Relaxed structures: Li4ZnCd3As4

Hydrostatic pressure was applied to Li4ZnCd3As4. The atoms and the lattice relaxed at each pressure.

Li4ZnCd3As4 (P-43m), relaxed in WC (GPAW):
{"group": "P-43m", "cell": {"a": 6.155}, "sites": [["As", "4e", 0.2407, 0.2407, 0.7593], ["Cd", "3c", 0, 0.5, 0.5], ["Li", "1b", 0.5, 0.5, 0.5], ["Li", "3d", 0, 0, 0.5], ["Zn", "1a", 0, 0, 0]]}

Li4ZnCd3As4 (P-43m), relaxed in PBE+D3 (CP2K):
{"group": "P-43m", "cell": {"a": 6.176}, "sites": [["As", "4e", 0.2404, 0.2404, 0.7596], ["Cd", "3c", 0, 0.5, 0.5], ["Li", "1b", 0.5, 0.5, 0.5], ["Li", "3d", 0, 0, 0.5], ["Zn", "1a", 0, 0, 0]]}

Li4ZnCd3As4 (P-43m), at 2 GPa, relaxed in PBE (VASP):
{"group": "P-43m", "cell": {"a": 6.169}, "sites": [["As", "4e", 0.2403, 0.2403, 0.7597], ["Cd", "3c", 0, 0.5, 0.5], ["Li", "1b", 0.5, 0.5, 0.5], ["Li", "3d", 0, 0, 0.5], ["Zn", "1a", 0, 0, 0]]}

Li4ZnCd3As4 (P-43m), at 2 GPa, relaxed in WC (GPAW):
{"group": "P-43m", "cell": {"a": 6.086}, "sites": [["As", "4e", 0.2405, 0.2405, 0.7595], ["Cd", "3c", 0, 0.5, 0.5], ["Li", "1b", 0.5, 0.5, 0.5], ["Li", "3d", 0, 0, 0.5], ["Zn", "1a", 0, 0, 0]]}

Li4ZnCd3As4 (P-43m), at 2 GPa, relaxed in PBE+D3 (CP2K):
{"group": "P-43m", "cell": {"a": 6.102}, "sites": [["As", "4e", 0.2402, 0.2402, 0.7598], ["Cd", "3c", 0, 0.5, 0.5], ["Li", "1b", 0.5, 0.5, 0.5], ["Li", "3d", 0, 0, 0.5], ["Zn", "1a", 0, 0, 0]]}

Li4ZnCd3As4 (P-43m), at 4 GPa, relaxed in PBE (VASP):
{"group": "P-43m", "cell": {"a": 6.103}, "sites": [["As", "4e", 0.2401, 0.2401, 0.7599], ["Cd", "3c", 0, 0.5, 0.5], ["Li", "1b", 0.5, 0.5, 0.5], ["Li", "3d", 0, 0, 0.5], ["Zn", "1a", 0, 0, 0]]}

Li4ZnCd3As4 (P-43m), at 4 GPa, relaxed in WC (GPAW):
{"group": "P-43m", "cell": {"a": 6.026}, "sites": [["As", "4e", 0.2404, 0.2404, 0.7596], ["Cd", "3c", 0, 0.5, 0.5], ["Li", "1b", 0.5, 0.5, 0.5], ["Li", "3d", 0, 0, 0.5], ["Zn", "1a", 0, 0, 0]]}

Li4ZnCd3As4 (P-43m), at 4 GPa, relaxed in PBE+D3 (CP2K):
{"group": "P-43m", "cell": {"a": 6.04}, "sites": [["As", "4e", 0.2401, 0.2401, 0.7599], ["Cd", "3c", 0, 0.5, 0.5], ["Li", "1b", 0.5, 0.5, 0.5], ["Li", "3d", 0, 0, 0.5], ["Zn", "1a", 0, 0, 0]]}

Li4ZnCd3As4 (P-43m), at 6 GPa, relaxed in PBE (VASP):
{"group": "P-43m", "cell": {"a": 6.044}, "sites": [["As", "4e", 0.24, 0.24, 0.76], ["Cd", "3c", 0, 0.5, 0.5], ["Li", "1b", 0.5, 0.5, 0.5], ["Li", "3d", 0, 0, 0.5], ["Zn", "1a", 0, 0, 0]]}

Li4ZnCd3As4 (P-43m), at 6 GPa, relaxed in WC (GPAW):
{"group": "P-43m", "cell": {"a": 5.974}, "sites": [["As", "4e", 0.2402, 0.2402, 0.7598], ["Cd", "3c", 0, 0.5, 0.5], ["Li", "1b", 0.5, 0.5, 0.5], ["Li", "3d", 0, 0, 0.5], ["Zn", "1a", 0, 0, 0]]}

Li4ZnCd3As4 (P-43m), at 6 GPa, relaxed in PBE+D3 (CP2K):
{"group": "P-43m", "cell": {"a": 5.985}, "sites": [["As", "4e", 0.24, 0.24, 0.76], ["Cd", "3c", 0, 0.5, 0.5], ["Li", "1b", 0.5, 0.5, 0.5], ["Li", "3d", 0, 0, 0.5], ["Zn", "1a", 0, 0, 0]]}
